Relaxed structures from a DFT study of S on N's site in BN (F-43m)

They can include metastable forms and reference structures, such as a clean host or a free molecule. Learned potentials proposed many of the starting structures, and made any amorphous part.

A periodic cell (B64N63S, charge +1), relaxed in r2SCAN:
128
Lattice="-7.2194 0 7.2194 0 7.2194 7.2194 -7.2194 7.2194 0" pbc="T T T"
B -1.824 3.628 1.81
B -3.589 5.393 1.811
B -0.125 1.93 1.932
B -5.287 7.091 1.932
N -2.711 2.709 2.709
N -4.508 4.504 2.709
N -6.31 6.285 2.736
N -8.151 8.126 2.735
B -1.825 1.808 3.63
B -3.608 3.609 3.612
B -0.005 3.63 3.631
B -9.024 5.412 3.611
B -5.408 5.392 3.63
B -1.804 5.413 3.611
B -7.219 7.218 3.627
B -3.588 7.212 3.631
B -5.414 9.023 3.627
N -4.509 2.709 4.505
N -6.315 4.51 4.511
N -2.706 4.511 4.512
N -8.12 6.316 4.512
N -4.509 6.313 4.516
N -9.927 8.121 4.511
N -6.316 8.12 4.515
N -8.124 9.928 4.516
B -3.589 1.808 5.394
B -9.024 3.609 5.414
B -5.409 3.628 5.396
B -10.827 5.412 5.414
B -7.218 5.414 5.415
B -3.608 5.413 5.415
B -0.004 5.393 5.394
B -9.022 7.218 5.415
B -5.412 7.216 5.42
B -1.824 7.214 5.395
B -7.22 9.024 5.42
B -3.611 9.022 5.415
B -9.024 10.828 5.415
B -5.414 10.826 5.416
N -6.312 2.734 6.286
N -8.121 4.514 6.315
N -4.509 4.516 6.313
N -9.923 6.316 6.315
N -6.317 6.316 6.316
N -2.711 6.313 6.312
N -11.702 8.126 6.286
N -8.121 8.12 6.316
N -4.511 8.121 6.316
N -9.921 9.927 6.313
N -6.315 9.925 6.316
N -8.124 11.726 6.313
B -5.288 1.929 7.094
B -0.124 7.092 7.093
B -7.22 3.626 7.217
B -3.588 3.629 7.215
B -9.022 5.415 7.22
B -5.412 5.418 7.218
B -1.825 5.393 7.216
B -10.81 7.216 7.218
B -7.217 7.219 7.221
B -3.613 7.216 7.218
B -9.018 9.025 7.218
B -5.415 9.022 7.221
B -1.822 9.025 7.218
B -7.221 10.822 7.217
B -3.61 10.826 7.22
B -5.412 12.613 7.218
N -8.149 2.735 8.126
N -9.926 4.511 8.121
N -6.317 4.514 8.12
N -11.701 6.286 8.125
N -8.121 6.316 8.12
N -4.512 6.316 8.12
S -13.536 8.12 8.123
N -9.923 8.12 8.12
N -6.316 8.12 8.121
N -2.709 8.121 8.12
N -8.12 9.925 8.121
N -4.511 9.925 8.12
N -11.7 9.955 8.115
N -9.926 11.73 8.12
N -6.317 11.726 8.119
N -8.15 13.505 8.115
B -5.413 3.626 9.024
B -7.22 5.418 9.026
B -3.611 5.415 9.024
B -9.018 7.216 9.026
B -5.414 7.218 9.024
B -1.822 7.217 9.025
B -10.81 9.023 9.025
B -7.217 9.022 9.023
B -3.613 9.024 9.026
B -9.022 10.826 9.024
B -5.412 10.823 9.026
B -7.219 12.614 9.025
N -8.124 4.516 9.928
N -9.92 6.312 9.928
N -6.316 6.316 9.925
N -8.121 8.12 9.925
N -4.511 8.12 9.925
N -9.924 9.925 9.925
N -6.316 9.925 9.925
N -11.73 11.731 9.925
N -8.121 11.728 9.925
N -9.927 13.534 9.926
N -11.7 8.114 9.955
N -13.542 9.956 9.956
B -5.413 5.415 10.827
B -7.221 7.217 10.825
B -3.61 7.218 10.827
B -9.022 9.022 10.827
B -5.412 9.024 10.824
B -10.827 10.828 10.83
B -7.218 10.827 10.827
N -8.124 6.313 11.725
N -9.925 8.12 11.73
N -6.316 8.12 11.727
N -11.731 9.925 11.731
N -8.121 9.926 11.727
N -13.535 11.731 11.73
N -9.925 11.73 11.73
N -11.73 13.534 11.728
B -5.412 7.217 12.616
B -7.221 9.024 12.615
N -8.15 8.116 13.506
N -9.928 9.926 13.534
N -11.73 11.727 13.534
N -13.54 13.505 13.505

A periodic cell (B64N63S, charge -1), relaxed in r2SCAN:
128
Lattice="-7.2194 0 7.2194 0 7.2194 7.2194 -7.2194 7.2194 0" pbc="T T T"
B -5.413 3.602 1.81
B -1.824 3.622 1.815
B -3.595 5.393 1.815
B -0.138 1.931 1.945
B -5.282 7.084 1.944
N -2.715 2.705 2.705
N -4.511 4.503 2.705
N -6.316 6.282 2.735
N -8.157 8.12 2.735
B -1.824 1.807 3.621
B -3.615 3.603 3.6
B -0.01 3.622 3.62
B -5.409 5.393 3.62
B -7.228 7.21 3.616
B -3.596 7.208 3.62
B -5.41 9.023 3.616
N -4.511 2.705 4.5
N -6.319 4.507 4.508
N -2.709 4.507 4.508
N -8.125 6.312 4.512
N -4.512 6.31 4.515
N -9.929 8.117 4.508
N -6.319 8.117 4.511
N -8.126 9.924 4.515
B -3.597 1.809 5.4
B -5.407 3.621 5.4
B -7.224 5.411 5.42
B -3.617 5.411 5.42
B -0.011 5.395 5.4
B -9.023 7.214 5.42
B -5.413 7.212 5.423
B -1.821 7.208 5.4
B -7.226 9.023 5.423
B -3.616 9.021 5.419
B -9.022 10.822 5.42
B -5.415 10.823 5.42
N -6.318 2.731 6.278
N -8.126 4.51 6.311
N -4.513 4.513 6.31
N -9.925 6.311 6.31
N -6.321 6.312 6.313
N -2.716 6.309 6.308
N -11.702 8.118 6.278
N -8.123 8.116 6.313
N -4.514 8.117 6.313
N -9.921 9.924 6.31
N -6.318 9.923 6.313
N -8.127 11.722 6.309
B -5.274 1.937 7.07
B -0.139 7.082 7.077
B -7.228 3.615 7.206
B -3.597 3.621 7.204
B -9.023 5.413 7.211
B -5.412 5.415 7.209
B -1.822 5.395 7.205
B -10.819 7.21 7.206
B -7.223 7.213 7.213
B -3.619 7.21 7.209
B -9.018 9.024 7.209
B -5.415 9.021 7.212
B -1.819 9.024 7.206
B -7.227 10.821 7.209
B -3.616 10.821 7.211
N -8.155 2.73 8.121
N -9.929 4.507 8.117
N -6.319 4.506 8.117
N -11.702 6.284 8.12
N -8.123 6.312 8.117
N -4.515 6.312 8.118
S -13.538 8.118 8.116
N -9.927 8.118 8.117
N -6.319 8.117 8.117
N -2.712 8.117 8.118
N -8.123 9.923 8.117
N -4.515 9.922 8.117
N -11.701 9.952 8.113
N -9.929 11.727 8.117
N -6.319 11.727 8.118
N -8.156 13.502 8.114
B -7.224 5.413 9.028
B -3.617 5.412 9.028
B -9.021 7.213 9.028
B -5.415 7.213 9.027
B -10.82 9.024 9.033
B -7.224 9.021 9.027
B -3.618 9.022 9.03
B -12.63 10.834 9.032
B -9.022 10.822 9.027
B -7.228 12.618 9.032
B -9.039 14.43 9.033
N -8.126 4.513 9.924
N -9.923 6.311 9.924
N -6.319 6.312 9.921
N -8.124 8.117 9.921
N -4.515 8.116 9.92
N -9.925 9.923 9.922
N -6.32 9.923 9.919
N -11.733 11.728 9.922
N -8.125 11.725 9.922
N -9.932 13.53 9.922
N -11.702 8.114 9.954
N -13.542 9.952 9.954
B -9.024 5.412 10.819
B -5.413 5.413 10.818
B -7.227 7.211 10.816
B -3.617 7.212 10.817
B -9.023 9.022 10.818
B -5.412 9.025 10.814
B -10.835 10.822 10.82
B -7.225 10.822 10.818
B -9.024 12.631 10.82
N -8.128 6.309 11.719
N -9.928 8.115 11.728
N -6.319 8.118 11.721
N -11.734 9.923 11.732
N -8.126 9.923 11.722
N -13.539 11.728 11.728
N -9.929 11.726 11.727
N -11.732 13.531 11.723
B -5.41 7.21 12.622
B -7.229 9.024 12.621
B -9.025 10.823 12.635
B -10.833 12.63 12.635
N -8.154 8.116 13.5
N -9.933 9.923 13.529
N -11.732 11.725 13.53
N -13.54 13.504 13.499
B -12.63 12.619 14.426

A periodic cell (B140N139S, charge +1), relaxed in r2SCAN:
280
Lattice="0 -10.829 -7.2194 10.829 7.2194 0 7.2194 0 10.829" pbc="T T T"
S 0.903 -9.927 -6.316
N 2.74 -8.089 -6.325
N 9.894 -4.544 -6.325
B 3.631 -9.023 -5.412
B 1.807 -7.198 -5.413
B 5.419 -7.217 -5.415
B 7.214 -5.416 -5.415
B 9.002 -3.611 -5.413
B 10.702 -1.678 -5.288
N 2.741 -9.935 -4.479
N 0.894 -8.089 -4.478
N 4.515 -8.122 -4.511
N 2.708 -6.314 -4.512
N 6.316 -6.317 -4.512
N 4.512 -4.51 -4.512
N 8.118 -4.511 -4.512
N 6.314 -2.706 -4.511
N 9.893 -2.699 -4.479
B 1.807 -9.023 -3.588
B 3.61 -7.219 -3.609
B 7.22 -7.22 -3.61
B 1.804 -5.411 -3.607
B 5.413 -5.414 -3.61
B 9.023 -5.415 -3.609
B 3.609 -3.609 -3.61
B 7.212 -3.609 -3.606
B 10.827 -3.611 -3.588
B 8.995 -1.796 -3.581
B 10.82 0.028 -3.581
N 2.707 -8.121 -2.704
N 6.319 -8.122 -2.707
N 4.511 -6.318 -2.708
N 8.123 -6.316 -2.709
N 2.707 -4.513 -2.707
N 6.314 -4.512 -2.707
N 9.925 -4.511 -2.705
N 4.511 -2.707 -2.706
N 8.11 -2.706 -2.696
N 11.731 -2.707 -2.704
N 6.313 -0.901 -2.705
N 9.919 -0.896 -2.695
N 8.117 0.905 -2.703
N 11.729 0.913 -2.695
B 3.612 -9.025 -1.801
B 5.415 -7.22 -1.806
B 3.609 -5.416 -1.804
B 7.22 -5.413 -1.807
B 10.83 -5.416 -1.802
B 1.804 -3.615 -1.806
B 5.412 -3.61 -1.803
B 9.021 -3.607 -1.799
B 12.636 -3.612 -1.799
B 3.61 -1.807 -1.806
B 7.213 -1.802 -1.797
B 10.825 -1.801 -1.797
B 5.418 0.001 -1.806
B 9.017 0.005 -1.796
B 12.633 0.003 -1.798
B 7.217 1.806 -1.804
B 10.824 1.809 -1.798
N 4.512 -8.122 -0.903
N 8.124 -8.12 -0.905
N 2.707 -6.317 -0.9
N 6.318 -6.316 -0.906
N 9.928 -6.315 -0.906
N 4.513 -4.516 -0.902
N 8.122 -4.51 -0.904
N 11.732 -4.511 -0.904
N 2.708 -2.711 -0.902
N 6.315 -2.708 -0.9
N 9.925 -2.705 -0.901
N 13.536 -2.708 -0.904
N 0.895 -0.935 -0.934
N 4.513 -0.904 -0.902
N 8.118 -0.9 -0.897
N 11.73 -0.901 -0.901
N 6.316 0.902 -0.901
N 9.923 0.904 -0.898
N 8.118 2.705 -0.903
N 11.73 2.708 -0.9
N 9.92 4.502 -0.908
B 5.413 -9.025 -0.005
B 3.609 -7.22 0.001
B 7.22 -7.216 -0.007
B 5.417 -5.417 0
B 9.027 -5.407 -0.006
B 12.635 -5.414 -0.003
B 3.613 -3.618 0.001
B 7.221 -3.608 0.001
B 10.83 -3.606 -0.001
B 14.434 -3.613 -0.005
B 1.807 -1.827 -0.001
B 5.42 -1.808 0.003
B 9.023 -1.803 0.003
B 12.631 -1.805 0
B 3.631 -0.002 -0.001
B 7.218 0.001 0.004
B 10.826 0.001 0.003
B 5.42 1.807 -0.003
B 9.021 1.804 0.002
B 12.633 1.803 0.003
B 7.213 3.604 -0.003
B 10.825 3.602 -0.001
B 8.996 5.386 -0.007
N 6.317 -8.121 0.899
N 4.513 -6.318 0.903
N 8.123 -6.306 0.891
N 11.734 -6.313 0.898
N 2.708 -4.515 0.904
N 6.319 -4.514 0.902
N 9.929 -4.507 0.899
N 13.534 -4.512 0.899
N 4.523 -2.719 0.904
N 8.123 -2.707 0.904
N 11.732 -2.706 0.902
N 15.331 -2.708 0.891
N 2.74 -0.936 0.911
N 6.318 -0.904 0.905
N 9.926 -0.902 0.904
N 13.534 -0.903 0.901
N 4.516 0.902 0.903
N 8.121 0.902 0.904
N 11.73 0.901 0.903
N 6.315 2.706 0.902
N 9.924 2.706 0.903
N 8.11 4.502 0.902
N 11.731 4.507 0.903
B 7.218 -9.022 1.783
B 5.414 -7.219 1.803
B 9.033 -7.191 1.776
B 7.222 -5.409 1.802
B 10.834 -5.406 1.798
B 5.422 -3.617 1.808
B 9.027 -3.607 1.804
B 12.633 -3.608 1.802
B 16.216 -3.618 1.777
B 3.639 -1.835 1.814
B 7.222 -1.806 1.807
B 10.829 -1.804 1.805
B 14.432 -1.804 1.801
B 5.422 -0.005 1.809
B 9.024 -0.001 1.806
B 12.632 0 1.805
B 7.219 1.802 1.805
B 10.828 1.802 1.806
B 14.439 1.802 1.807
B 9.02 3.603 1.806
B 12.636 3.601 1.809
B 10.827 5.392 1.807
B 1.932 -0.127 1.932
N 6.285 -9.934 2.674
N 8.13 -8.089 2.674
N 6.317 -6.316 2.706
N 9.934 -6.305 2.7
N 4.514 -4.516 2.709
N 8.124 -4.511 2.706
N 11.733 -4.508 2.704
N 15.331 -4.518 2.701
N 6.322 -2.711 2.709
N 9.928 -2.706 2.706
N 13.535 -2.706 2.705
N 4.524 -0.91 2.715
N 8.123 -0.904 2.709
N 11.731 -0.903 2.707
N 15.338 -0.902 2.706
N 6.318 0.901 2.709
N 9.926 0.902 2.707
N 13.535 0.902 2.708
N 8.12 2.705 2.707
N 11.731 2.705 2.708
N 9.925 4.509 2.708
N 13.542 4.5 2.714
N 11.739 6.284 2.74
B 9.151 -8.898 3.483
B 7.218 -7.198 3.608
B 10.857 -7.191 3.601
B 5.413 -5.411 3.611
B 9.028 -5.407 3.606
B 12.639 -5.408 3.605
B 7.223 -3.611 3.611
B 10.83 -3.607 3.607
B 14.431 -3.611 3.605
B 5.423 -1.813 3.615
B 9.026 -1.805 3.609
B 12.632 -1.804 3.609
B 16.222 -1.803 3.608
B 3.639 -0.009 3.638
B 7.222 -0.003 3.611
B 10.828 -0.001 3.609
B 14.432 0.003 3.609
B 5.421 1.804 3.613
B 9.025 1.803 3.609
B 12.633 1.803 3.611
B 10.829 3.603 3.612
B 14.444 3.602 3.616
B 12.642 5.386 3.638
N 8.122 -6.313 4.512
N 11.742 -6.305 4.511
N 6.318 -4.514 4.513
N 9.928 -4.511 4.511
N 13.537 -4.51 4.511
N 4.516 -2.712 4.515
N 8.123 -2.708 4.512
N 11.73 -2.707 4.511
N 15.337 -2.707 4.512
N 6.321 -0.906 4.514
N 9.926 -0.903 4.512
N 13.535 -0.902 4.512
N 17.113 -0.87 4.52
N 4.524 0.901 4.523
N 8.122 0.901 4.511
N 11.731 0.902 4.511
N 15.331 0.911 4.513
N 9.927 2.706 4.511
N 13.536 2.705 4.514
N 11.732 4.502 4.522
N 13.543 6.31 4.522
B 7.217 -5.409 5.417
B 10.833 -5.408 5.414
B 5.415 -3.613 5.416
B 9.024 -3.61 5.412
B 12.633 -3.607 5.413
B 7.221 -1.808 5.414
B 10.829 -1.805 5.413
B 14.43 -1.801 5.417
B 5.422 -0.005 5.419
B 9.025 -0.001 5.412
B 12.632 0.001 5.413
B 16.215 0.028 5.423
B 7.223 1.803 5.413
B 10.83 1.804 5.413
B 14.434 1.809 5.417
B 9.026 3.61 5.412
B 12.636 3.604 5.419
B 14.444 5.407 5.42
N 8.121 -4.514 6.316
N 6.316 -2.711 6.315
N 9.926 -2.709 6.315
N 8.123 -0.905 6.316
N 11.731 -0.902 6.316
N 15.329 -0.896 6.323
N 6.319 0.901 6.317
N 9.928 0.902 6.315
N 13.534 0.904 6.316
N 17.139 0.913 6.324
N 11.733 2.706 6.315
N 15.339 2.708 6.318
N 13.537 4.51 6.318
N 15.342 6.313 6.317
B 7.217 -3.616 7.214
B 9.025 -1.809 7.213
B 12.631 -1.803 7.22
B 7.219 -0.005 7.212
B 10.832 0 7.213
B 14.432 0.006 7.224
B 9.028 1.807 7.211
B 12.638 1.807 7.214
B 16.236 1.81 7.225
B 10.835 3.615 7.212
B 14.437 3.608 7.218
B 16.24 5.408 7.214
N 8.121 -2.719 8.112
N 6.312 -0.909 8.112
N 9.927 -0.904 8.119
N 8.122 0.902 8.117
N 11.741 0.903 8.112
N 9.933 2.713 8.11
N 13.537 2.708 8.12
N 17.142 2.707 8.123
N 15.338 4.509 8.119
B 7.212 -1.833 8.997
B 9.026 -0.002 9.002
B 10.857 1.813 8.996
B 12.639 3.615 9.017
B 16.236 3.604 9.021
B 14.433 5.411 9.017
N 9.959 0.91 9.894
N 11.742 2.714 9.92
N 13.536 4.513 9.923
B 17.922 7.093 10.703

A periodic cell (B64N63S, charge +1), relaxed in HSE06:
128
Lattice="-7.2194 0 7.2194 0 7.2194 7.2194 -7.2194 7.2194 0" pbc="T T T"
B -3.614 1.806 1.808
B -5.411 3.603 1.808
B -1.826 3.631 1.812
B -3.586 5.391 1.81
B -0.129 1.932 1.931
B -5.285 7.09 1.931
N -2.711 2.709 2.71
N -4.508 4.508 2.709
N -6.309 6.285 2.735
N -8.15 8.128 2.737
B -5.411 1.806 3.606
B -1.824 1.809 3.632
B -3.609 3.609 3.61
B -0.003 3.628 3.63
B -5.409 5.392 3.632
B -1.805 5.412 3.611
B -7.221 7.215 3.63
B -3.589 7.215 3.631
B -5.411 9.025 3.631
N -4.506 2.708 4.506
N -6.319 4.511 4.511
N -2.708 4.51 4.51
N -8.124 6.314 4.514
N -4.507 6.312 4.515
N -9.924 8.119 4.511
N -6.316 8.12 4.512
N -8.124 9.929 4.516
B -3.587 1.807 5.394
B -5.408 3.63 5.392
B -1.806 3.609 5.414
B -7.218 5.417 5.419
B -3.608 5.412 5.415
B -0.004 5.392 5.394
B -9.021 7.219 5.419
B -5.412 7.216 5.418
B -1.826 7.212 5.394
B -7.22 9.024 5.418
B -3.611 9.021 5.419
B -5.415 10.825 5.418
N -6.309 2.738 6.285
N -8.121 4.511 6.314
N -4.508 4.515 6.313
N -9.925 6.314 6.315
N -6.314 6.317 6.316
N -2.712 6.312 6.313
N -11.701 8.126 6.285
N -8.119 8.122 6.316
N -4.513 8.119 6.316
N -9.921 9.929 6.313
N -6.318 9.925 6.316
N -8.123 11.723 6.312
B -5.289 1.929 7.092
B -0.125 7.093 7.093
B -7.219 3.629 7.22
B -3.588 3.629 7.217
B -9.02 5.416 7.22
B -5.411 5.418 7.218
B -1.823 5.392 7.215
B -10.808 7.217 7.219
B -7.218 7.218 7.22
B -3.614 7.216 7.218
B -9.02 9.024 7.217
B -5.415 9.022 7.22
B -1.824 9.022 7.219
B -7.22 10.824 7.22
B -3.611 10.824 7.22
B -5.413 12.613 7.218
N -8.154 2.738 8.126
N -9.925 4.51 8.117
N -6.314 4.514 8.121
N -11.699 6.284 8.126
N -8.12 6.316 8.121
N -4.512 6.317 8.12
S -13.534 8.12 8.123
N -9.923 8.12 8.122
N -6.317 8.121 8.119
N -2.711 8.12 8.122
N -8.121 9.923 8.118
N -4.512 9.924 8.12
N -11.703 9.955 8.113
N -9.924 11.73 8.12
N -6.314 11.727 8.122
N -8.151 13.505 8.113
B -5.412 3.628 9.027
B -7.22 5.417 9.027
B -3.611 5.415 9.023
B -9.018 7.215 9.027
B -5.415 7.22 9.022
B -1.822 7.217 9.026
B -10.809 9.025 9.025
B -7.218 9.022 9.023
B -9.02 10.825 9.023
B -7.22 12.613 9.026
N -8.124 4.516 9.93
N -9.921 6.313 9.93
N -6.316 6.316 9.923
N -8.12 8.119 9.924
N -4.512 8.12 9.924
N -9.922 9.925 9.926
N -6.316 9.924 9.924
N -11.73 11.735 9.926
N -8.121 11.727 9.926
N -9.929 13.535 9.925
N -11.701 8.114 9.954
N -13.542 9.953 9.954
B -5.416 5.415 10.828
B -7.22 7.215 10.824
B -3.611 7.219 10.827
B -9.02 9.021 10.827
B -10.828 10.828 10.828
B -7.218 10.824 10.827
B -9.025 12.632 10.829
N -8.124 6.312 11.725
N -9.925 8.121 11.73
N -6.316 8.12 11.725
N -11.728 9.927 11.734
N -8.121 9.925 11.73
N -13.536 11.729 11.731
N -9.926 11.73 11.728
N -11.73 13.534 11.727
B -5.413 7.217 12.614
B -7.218 9.023 12.615
B -9.025 10.829 12.632
B -10.828 12.631 12.632
N -8.152 8.113 13.503
N -9.926 9.925 13.535
N -11.73 11.728 13.534
N -13.543 13.506 13.505

A periodic cell (B64N63S, net moment 1 μB), relaxed in HSE06:
128
Lattice="-7.2194 0 7.2194 0 7.2194 7.2194 -7.2194 7.2194 0" pbc="T T T"
B -1.823 3.624 1.812
B -3.59 5.391 1.812
B -0.131 1.929 1.937
B -5.284 7.087 1.937
N -2.713 2.706 2.706
N -4.509 4.502 2.705
N -6.313 6.283 2.735
N -8.154 8.122 2.735
B -1.824 1.807 3.625
B -3.611 3.605 3.605
B -0.007 3.624 3.624
B -5.407 5.391 3.624
B -7.222 7.213 3.622
B -3.591 7.209 3.624
B -5.411 9.023 3.622
N -4.509 2.706 4.502
N -6.317 4.508 4.507
N -2.707 4.508 4.508
N -8.122 6.312 4.511
N -4.509 6.31 4.514
N -9.926 8.118 4.508
N -6.317 8.118 4.512
N -8.125 9.926 4.515
B -3.591 1.807 5.396
B -5.408 3.624 5.395
B -7.22 5.412 5.417
B -3.611 5.41 5.416
B -0.007 5.392 5.395
B -9.021 7.215 5.417
B -5.412 7.212 5.42
B -1.823 7.21 5.395
B -7.222 9.023 5.42
B -3.612 9.02 5.417
B -9.023 10.825 5.416
B -5.414 10.823 5.417
N -6.314 2.732 6.28
N -8.123 4.51 6.312
N -4.509 4.512 6.31
N -9.924 6.312 6.311
N -6.317 6.313 6.313
N -2.713 6.31 6.309
N -11.701 8.121 6.281
N -8.121 8.117 6.313
N -4.513 8.118 6.313
N -9.92 9.925 6.31
N -6.316 9.923 6.314
N -8.124 11.722 6.31
B -5.283 1.93 7.082
B -0.132 7.086 7.082
B -7.222 3.62 7.211
B -3.591 3.624 7.209
B -9.021 5.413 7.214
B -5.412 5.414 7.212
B -1.823 5.392 7.209
B -10.813 7.213 7.212
B -7.219 7.215 7.215
B -3.615 7.212 7.212
B -9.018 9.023 7.213
B -5.414 9.02 7.215
B -1.821 9.022 7.211
B -7.222 10.821 7.212
B -3.613 10.823 7.214
B -5.411 12.616 7.212
N -8.152 2.732 8.121
N -9.926 4.508 8.117
N -6.317 4.509 8.117
N -11.7 6.284 8.123
N -8.121 6.313 8.117
N -4.513 6.313 8.117
S -13.536 8.117 8.119
N -9.923 8.118 8.117
N -6.317 8.117 8.118
N -2.71 8.118 8.117
N -8.121 9.923 8.118
N -4.512 9.922 8.117
N -11.7 9.952 8.113
N -9.927 11.727 8.118
N -6.316 11.726 8.117
N -8.152 13.503 8.113
B -5.411 3.62 9.027
B -7.222 5.414 9.026
B -3.613 5.412 9.024
B -9.018 7.213 9.026
B -5.414 7.215 9.023
B -1.82 7.213 9.027
B -10.813 9.022 9.028
B -7.219 9.02 9.023
B -3.615 9.022 9.026
B -9.021 10.823 9.024
B -5.412 10.821 9.026
B -7.222 12.615 9.027
N -8.125 4.513 9.925
N -9.92 6.31 9.925
N -6.317 6.313 9.921
N -8.121 8.118 9.921
N -4.512 8.117 9.921
N -9.923 9.924 9.923
N -6.317 9.922 9.921
N -11.73 11.729 9.923
N -8.122 11.726 9.923
N -9.929 13.532 9.923
N -11.7 8.114 9.954
N -13.541 9.952 9.954
B -9.023 5.411 10.824
B -5.413 5.413 10.822
B -7.222 7.212 10.819
B -3.612 7.215 10.821
B -9.021 9.021 10.822
B -5.411 9.022 10.818
B -10.83 10.825 10.824
B -7.22 10.823 10.821
B -9.023 12.63 10.824
N -8.125 6.31 11.721
N -9.927 8.117 11.727
N -6.317 8.118 11.723
N -11.73 9.923 11.731
N -8.122 9.924 11.724
N -13.536 11.727 11.727
N -9.926 11.728 11.727
N -11.73 13.532 11.724
B -5.411 7.213 12.617
B -7.223 9.022 12.616
B -9.024 10.825 12.633
B -10.829 12.63 12.633
N -8.152 8.114 13.5
N -9.93 9.924 13.531
N -11.73 11.726 13.531
N -13.539 13.504 13.5

A periodic cell (B64N63S, charge -1), relaxed in HSE06:
128
Lattice="-7.2194 0 7.2194 0 7.2194 7.2194 -7.2194 7.2194 0" pbc="T T T"
B -1.825 3.621 1.817
B -3.596 5.393 1.817
B -0.139 1.93 1.945
B -5.281 7.085 1.946
N -2.718 2.705 2.706
N -4.513 4.502 2.705
N -6.315 6.283 2.734
N -8.157 8.12 2.735
B -1.823 1.807 3.62
B -3.616 3.604 3.6
B -0.01 3.621 3.62
B -5.41 5.394 3.62
B -7.227 7.21 3.618
B -3.595 7.207 3.621
B -5.412 9.025 3.617
N -4.511 2.706 4.498
N -6.319 4.507 4.507
N -2.71 4.507 4.507
N -8.125 6.311 4.512
N -4.512 6.309 4.514
N -9.928 8.12 4.507
N -6.319 8.117 4.513
N -8.128 9.925 4.515
B -3.597 1.809 5.399
B -5.406 3.621 5.399
B -7.222 5.412 5.42
B -3.615 5.413 5.42
B -0.014 5.393 5.398
B -9.023 7.215 5.42
B -5.412 7.21 5.423
B -1.825 7.205 5.397
B -7.226 9.023 5.422
B -3.616 9.019 5.422
B -9.021 10.824 5.42
B -5.415 10.821 5.42
N -6.315 2.732 6.277
N -8.124 4.51 6.311
N -4.51 4.513 6.308
N -9.924 6.313 6.312
N -6.319 6.311 6.314
N -2.717 6.309 6.311
N -11.701 8.121 6.277
N -8.124 8.118 6.313
N -4.517 8.118 6.314
N -9.922 9.927 6.307
N -6.319 9.922 6.313
N -8.126 11.72 6.311
B -5.275 1.937 7.07
B -0.145 7.078 7.069
B -7.227 3.614 7.207
B -3.598 3.619 7.205
B -9.023 5.411 7.211
B -5.41 5.412 7.209
B -1.821 5.395 7.205
B -10.82 7.211 7.207
B -7.224 7.213 7.212
B -3.621 7.209 7.209
B -9.021 9.026 7.208
B -5.416 9.022 7.214
B -1.818 9.023 7.208
B -7.226 10.819 7.21
B -3.615 10.823 7.211
N -8.156 2.732 8.123
N -9.929 4.508 8.119
N -6.32 4.507 8.117
N -11.702 6.284 8.123
N -8.124 6.312 8.117
N -4.516 6.311 8.118
S -13.537 8.119 8.117
N -9.924 8.117 8.117
N -6.32 8.116 8.117
N -2.713 8.116 8.116
N -8.125 9.922 8.118
N -4.514 9.923 8.117
N -11.703 9.951 8.113
N -9.928 11.726 8.116
N -6.319 11.728 8.116
N -8.155 13.503 8.112
B -7.226 5.412 9.029
B -3.616 5.412 9.027
B -9.021 7.211 9.03
B -5.414 7.214 9.026
B -10.818 9.023 9.032
B -7.222 9.023 9.026
B -3.617 9.022 9.028
B -12.63 10.837 9.032
B -9.022 10.822 9.029
B -5.414 10.822 9.028
B -7.228 12.618 9.032
B -9.039 14.43 9.032
N -8.127 4.512 9.925
N -9.921 6.308 9.925
N -6.318 6.311 9.918
N -8.122 8.118 9.918
N -4.514 8.118 9.92
N -9.926 9.922 9.923
N -6.318 9.922 9.921
N -11.732 11.73 9.923
N -8.125 11.725 9.923
N -9.934 13.532 9.923
N -11.7 8.114 9.956
N -13.544 9.952 9.953
B -9.022 5.412 10.821
B -5.414 5.414 10.818
B -7.226 7.21 10.813
B -3.617 7.213 10.82
B -9.02 9.022 10.818
B -5.412 9.022 10.816
B -10.834 10.823 10.82
B -7.225 10.82 10.818
B -9.024 12.632 10.82
N -8.126 6.311 11.718
N -9.929 8.118 11.726
N -6.321 8.116 11.722
N -11.731 9.922 11.731
N -8.126 9.923 11.725
N -13.539 11.727 11.727
N -9.929 11.727 11.727
N -11.732 13.529 11.723
B -7.228 9.023 12.623
B -9.026 10.824 12.637
B -10.832 12.63 12.638
B -12.629 14.43 12.622
N -8.159 8.113 13.494
N -9.932 9.922 13.531
N -11.734 11.724 13.53
N -13.543 13.502 13.495
B -12.63 12.621 14.425
